Relaxed structures: In2GaAlP4

In In2GaAlP4, one Al atom in 4 was replaced by Si, Ge or Hg. All runs used one cell of 32 atoms, in which the atoms and the lattice relaxed.

Si substituting for Al in In2GaAlP4 (P3m1), 1 in 4, relaxed in PBE:
{"group": "P3m1", "cell": {"a": 8.104, "c": 13.236}, "sites": [["Al", "3d", 0.0025, 0.5012, 0.2429], ["Ga", "1b", "1/3", "2/3", 0.0065], ["Ga", "3d", 0.3324, 0.1662, 0.0081], ["In", "1a", 0, 0, 0.7591], ["In", "1b", "1/3", "2/3", 0.4963], ["In", "3d", 0.3338, 0.1669, 0.4913], ["In", "3d", 0.5009, 0.0018, 0.7586], ["P", "1a", 0, 0, 0.4136], ["P", "1a", 0, 0, 0.9534], ["P", "1b", "1/3", "2/3", 0.1883], ["P", "1b", "1/3", "2/3", 0.689], ["P", "3d", 0.0019, 0.501, 0.4217], ["P", "3d", 0.3283, 0.1642, 0.1909], ["P", "3d", 0.332, 0.166, 0.6851], ["P", "3d", 0.5006, 0.0012, 0.954], ["Si", "1a", 0, 0, 0.2399]]}

Ge substituting for Al in In2GaAlP4 (P3m1), 1 in 4, spin-polarized, relaxed in PBE:
{"group": "P3m1", "cell": {"a": 8.125, "c": 13.279}, "sites": [["Al", "3d", 0.0012, 0.5006, 0.2437], ["Ga", "1b", "1/3", "2/3", 0.0073], ["Ga", "3d", 0.3351, 0.1676, 0.0074], ["Ge", "1a", 0, 0, 0.2374], ["In", "1a", 0, 0, 0.7602], ["In", "1b", "1/3", "2/3", 0.495], ["In", "3d", 0.3337, 0.1668, 0.4929], ["In", "3d", 0.5003, 0.0007, 0.7577], ["P", "1a", 0, 0, 0.4195], ["P", "1a", 0, 0, 0.9549], ["P", "1b", "1/3", "2/3", 0.1888], ["P", "1b", "1/3", "2/3", 0.6874], ["P", "3d", 0.0009, 0.5005, 0.4224], ["P", "3d", 0.3319, 0.166, 0.6863], ["P", "3d", 0.3428, 0.1714, 0.1886], ["P", "3d", 0.5001, 0.0002, 0.9521]]}

Hg substituting for Al in In2GaAlP4 (P3m1), 1 in 4, spin-polarized, relaxed in PBE:
{"group": "P3m1", "cell": {"a": 8.097, "c": 13.448}, "sites": [["Al", "3d", 0.5014, 0.0027, 0.2416], ["Ga", "1b", "1/3", "2/3", 0.0095], ["Ga", "3d", 0.3369, 0.1684, 0.0076], ["Hg", "1a", 0, 0, 0.2429], ["In", "1a", 0, 0, 0.7606], ["In", "1b", "1/3", "2/3", 0.491], ["In", "3d", 0.0027, 0.5014, 0.7594], ["In", "3d", 0.3344, 0.1672, 0.4972], ["P", "1a", 0, 0, 0.4307], ["P", "1a", 0, 0, 0.9528], ["P", "1b", "1/3", "2/3", 0.1889], ["P", "1b", "1/3", "2/3", 0.6827], ["P", "3d", 0.0022, 0.5011, 0.9502], ["P", "3d", 0.3348, 0.1674, 0.6879], ["P", "3d", 0.3481, 0.1741, 0.184], ["P", "3d", 0.5011, 0.0022, 0.4205]]}
